Hexagonal Mo2AsN from first principles

Mo2AsN was built from Mo2AsP (P-6m2; itself made from TaP by substitution) by replacing P by N.

How was it computed?
We optimised the atoms and lattice with plane-wave PBEsol, keeping the symmetry. For comparison we relaxed it with the machine-learned potential PET-OMAD-S.

Computing times, on virtual CPUs of a shared Intel Xeon (Granite Rapids) server
Method | k-points | Work | Runs | Total CPU time
PBEsol | 13×13×6 | 5 cells of 4 atoms, relaxed, some with phonons, elastic constants, plasma energy and resistivity | 131 | 7 h
r2SCAN | 13×13×6 | 5 cells of 4 atoms, relaxed, some with phonons, elastic constants and resistivity | 78 | 21 h
PET-OMAD-S | n/a | 5 cells of 4 atoms, relaxed, some with phonons and elastic constants | 109 | 1.7 min
This crystal was computed as one of a series. A total includes any relaxation, mostly from another method's geometry, and further runs for band edges, spin states, other properties or references, whose cells and meshes can differ.

The plasma energy is the unscreened one, from the bands' slopes on the Fermi surface, which was sampled on a fine grid of its own, and not on the k-mesh. It is not the plasmon's energy, which is shifted by transitions between bands. Among metals that have been measured, Drude fits to optical data mostly come within 10% of such values for simple and noble metals. They are up to about 40% lower for transition metals and their compounds, and lower still for strongly correlated ones. The mean over directions is a root mean square. The resistivity is only the part that phonons cause in a perfect, ordered crystal, by the Boltzmann equation with harmonic phonons and no thermal expansion. In tests, half of 39 compounds measured 1.2 to 2 times PBEsol's, in part from their defects. A third measured more, carbides often several times as much, and a few somewhat less. The mean over directions is the inverse of the mean conductivity, and is near a polycrystal's value.

Where are the atoms?
The crystal is hexagonal (P-6m2). Its primitive cell in extended XYZ format, in Å:
4
Lattice="3.0141 0 0 -1.5071 2.6103 0 0 0 6.4108" pbc="T T T"
N 0 0 3.205
As 0 0 0
Mo 1.507 0.87 4.529
Mo 1.507 0.87 1.882

What does the calculation predict?
Property | PBEsol | PET-OMAD-S
Formation energy (eV/atom) | −0.261 | −0.306
Volume per atom (Å³) | 12.61 | 12.62
Resistivity from phonons at 300 K (mean over directions), in μΩ cm | 28.1 | n/a
Drude plasma energy (mean over directions), in eV | 5.11 | n/a

It has no band gap in PBEsol, and the states at the Fermi level are mainly Mo d.

What is known of its stability?
At 0 K, PBEsol finds no imaginary vibration in a supercell of 72 atoms.